Ca2MgNi4Al3 (P-4m2)

This crystal was derived from Ca2MgPt4Al3 (P-4m2) by replacing Pt by Ni.

Method
The geometry is from r2SCAN (VASP, 450 eV cutoff) under symmetry constraints. Single-point runs followed with the hybrid HSE06 (VASP). Values from the machine-learned potential MACE-MPA-0 follow a separate relaxation.

Computing times, on virtual CPUs of a shared Intel Xeon server
Method | k-points | One run
r2SCAN (VASP) | 8×8×3 | 4.9 min on 2 CPUs
TASK (VASP) | 8×8×3 | 51 min on 1 CPU
TPSS (VASP) | 8×8×3 | 15 min on 1 CPU
HSE06 (VASP) | 8×8×4 | 36 min on 16 CPUs
MACE-MPA-0 | n/a | under 1 s on 1 CPU
One run is the wall time to compute the 10-atom cell from scratch, at fixed geometry with those k-points, plus any analysis of its bands, orbitals and charges, which differs between methods. HSE06 (VASP) takes its exact exchange from every second k-point along each axis.

The properties listed below are for a state with no moment on Ni. HSE06 tends to make a metal's bands too wide and its moments too large, so a GGA is often nearer to measurement. The density of states is a broadened average over interpolated bands, and can be 20% or more from the value at the Fermi level itself.

Properties
Property | r2SCAN | HSE06 | MACE-MPA-0
Formation energy (eV/atom) | −0.329 | n/a | −0.355
Volume per atom (Å³) | 17.20 | n/a | 17.63
Density of states at E_F (states/eV per atom) | 0.51 | 0.34 | n/a

It has no band gap in r2SCAN, and the states at the Fermi level are mainly Ni d. It has none in HSE06 either.

Stability
At 0 K, MACE-MPA-0 finds it unstable against strain.

Structure
data_Ca2MgNi4Al3
_symmetry_space_group_name_H-M 'P-4m2'
_symmetry_Int_Tables_number 115
_cell_length_a 4.2
_cell_length_b 4.2
_cell_length_c 9.752
_cell_angle_alpha 90
_cell_angle_beta 90
_cell_angle_gamma 90
loop_
_atom_site_label
_atom_site_fract_x
_atom_site_fract_y
_atom_site_fract_z
Mg1 0 0 0
Al1 0.5 0.5 0
Al2 0.5 0 0.3866
Ca1 0 0.5 0.2637
Ni1 0.5 0.5 0.5
Ni2 0 0 0.5
Ni3 0.5 0 0.1404